Relaxed structures: AlNbO4

In AlNbO4, every Al atom was replaced by Sc or Y. Each began in the structure of AlNbO4, and the atoms and the lattice relaxed within its symmetry.

AlNbO4 (C2/m), relaxed in r2SCAN+D3(BJ)-ATM:
{"group": "C2/m", "cell": {"a": 12.113, "b": 3.761, "c": 6.472, "beta": 107.76}, "sites": [["Al", "4i", 0.2021, 0, 0.3236], ["Nb", "4i", 0.1047, 0, 0.7369], ["O", "4i", 0.0574, 0, 0.3627], ["O", "4i", 0.1407, 0, 0.0268], ["O", "4i", 0.1424, 0.5, 0.7035], ["O", "4i", 0.2367, 0.5, 0.358]]}

AlNbO4 (C2/m), relaxed in HISS:
{"group": "C2/m", "cell": {"a": 12.059, "b": 3.752, "c": 6.426, "beta": 107.7}, "sites": [["Al", "4i", 0.2015, 0, 0.3223], ["Nb", "4i", 0.1051, 0, 0.7356], ["O", "4i", 0.0569, 0, 0.3633], ["O", "4i", 0.1405, 0, 0.0244], ["O", "4i", 0.1421, 0.5, 0.7044], ["O", "4i", 0.2378, 0.5, 0.3579]]}

ScNbO4 (C2/m), relaxed in PBEsol:
{"group": "C2/m", "cell": {"a": 12.831, "b": 3.893, "c": 6.822, "beta": 107.07}, "sites": [["Nb", "4i", 0.1017, 0, 0.7179], ["O", "4i", 0.0521, 0, 0.3661], ["O", "4i", 0.1302, 0.5, 0.6983], ["O", "4i", 0.1359, 0, 0.9945], ["O", "4i", 0.2498, 0.5, 0.3559], ["Sc", "4i", 0.1985, 0, 0.3021]]}

ScNbO4 (C2/m), relaxed in r2SCAN+D3(BJ)-ATM:
{"group": "C2/m", "cell": {"a": 12.846, "b": 3.895, "c": 6.842, "beta": 107.08}, "sites": [["Nb", "4i", 0.1014, 0, 0.7195], ["O", "4i", 0.0519, 0, 0.3661], ["O", "4i", 0.1301, 0.5, 0.6987], ["O", "4i", 0.1355, 0, 0.9948], ["O", "4i", 0.2499, 0.5, 0.3553], ["Sc", "4i", 0.1982, 0, 0.3022]]}

ScNbO4 (C2/m), relaxed in HISS:
{"group": "C2/m", "cell": {"a": 12.823, "b": 3.882, "c": 6.804, "beta": 107.12}, "sites": [["Nb", "4i", 0.1013, 0, 0.718], ["O", "4i", 0.0515, 0, 0.3668], ["O", "4i", 0.1304, 0.5, 0.6987], ["O", "4i", 0.1353, 0, 0.9917], ["O", "4i", 0.2492, 0, 0.6446], ["Sc", "4i", 0.1981, 0, 0.3013]]}

YNbO4 (C2/m), relaxed in PBEsol:
{"group": "C2/m", "cell": {"a": 13.416, "b": 3.964, "c": 7.101, "beta": 106.28}, "sites": [["Nb", "4i", 0.0977, 0, 0.7035], ["O", "4i", 0.0491, 0, 0.3687], ["O", "4i", 0.1224, 0.5, 0.6889], ["O", "4i", 0.1331, 0, 0.9696], ["O", "4i", 0.2402, 0, 0.6384], ["Y", "4i", 0.196, 0, 0.2867]]}

YNbO4 (C2/m), relaxed in r2SCAN+D3(BJ)-ATM:
{"group": "C2/m", "cell": {"a": 13.451, "b": 3.969, "c": 7.126, "beta": 106.27}, "sites": [["Nb", "4i", 0.0974, 0, 0.7048], ["O", "4i", 0.0489, 0, 0.3686], ["O", "4i", 0.1221, 0.5, 0.6892], ["O", "4i", 0.1325, 0, 0.9696], ["O", "4i", 0.2398, 0, 0.6393], ["Y", "4i", 0.1956, 0, 0.2865]]}

YNbO4 (C2/m), relaxed in HISS:
{"group": "C2/m", "cell": {"a": 13.422, "b": 3.954, "c": 7.088, "beta": 106.41}, "sites": [["Nb", "4i", 0.0974, 0, 0.7035], ["O", "4i", 0.0484, 0, 0.3694], ["O", "4i", 0.1226, 0.5, 0.6891], ["O", "4i", 0.1323, 0, 0.9668], ["O", "4i", 0.2392, 0, 0.6396], ["Y", "4i", 0.1953, 0, 0.2859]]}

ScNbO4 (C2/m), held on the lattice of AlNbO4, relaxed in r2SCAN:
{"group": "C2/m", "cell": {"a": 12.135, "b": 3.766, "c": 6.482, "beta": 107.77}, "sites": [["Nb", "4i", 0.1011, 0, 0.7278], ["O", "4i", 0.0578, 0, 0.3829], ["O", "4i", 0.1089, 0, 0.0058], ["O", "4i", 0.1333, 0.5, 0.7242], ["O", "4i", 0.2447, 0.5, 0.3438], ["Sc", "4i", 0.1986, 0, 0.3024]]}

ScNbO4 (C2/m), held on the lattice of AlNbO4, relaxed in PBEsol:
{"group": "C2/m", "cell": {"a": 12.152, "b": 3.767, "c": 6.471, "beta": 107.79}, "sites": [["Nb", "4i", 0.1016, 0, 0.7266], ["O", "4i", 0.0576, 0, 0.3826], ["O", "4i", 0.1081, 0, 0.0053], ["O", "4i", 0.1341, 0.5, 0.7257], ["O", "4i", 0.2448, 0.5, 0.3448], ["Sc", "4i", 0.1985, 0, 0.3018]]}

ScNbO4 (C2/m), held on the lattice of AlNbO4, relaxed in r2SCAN+D3(BJ)-ATM:
{"group": "C2/m", "cell": {"a": 12.113, "b": 3.761, "c": 6.472, "beta": 107.77}, "sites": [["Nb", "4i", 0.1011, 0, 0.7284], ["O", "4i", 0.0579, 0, 0.3835], ["O", "4i", 0.1079, 0, 0.0061], ["O", "4i", 0.1337, 0.5, 0.7262], ["O", "4i", 0.2446, 0.5, 0.3436], ["Sc", "4i", 0.1985, 0, 0.3022]]}

ScNbO4 (C2/m), held on the lattice of AlNbO4, relaxed in HISS:
{"group": "C2/m", "cell": {"a": 12.06, "b": 3.752, "c": 6.425, "beta": 107.67}, "sites": [["Nb", "4i", 0.1007, 0, 0.7266], ["O", "4i", 0.0577, 0, 0.3826], ["O", "4i", 0.1104, 0, 0.0044], ["O", "4i", 0.1323, 0.5, 0.721], ["O", "4i", 0.2452, 0.5, 0.3433], ["Sc", "4i", 0.1991, 0, 0.3026]]}
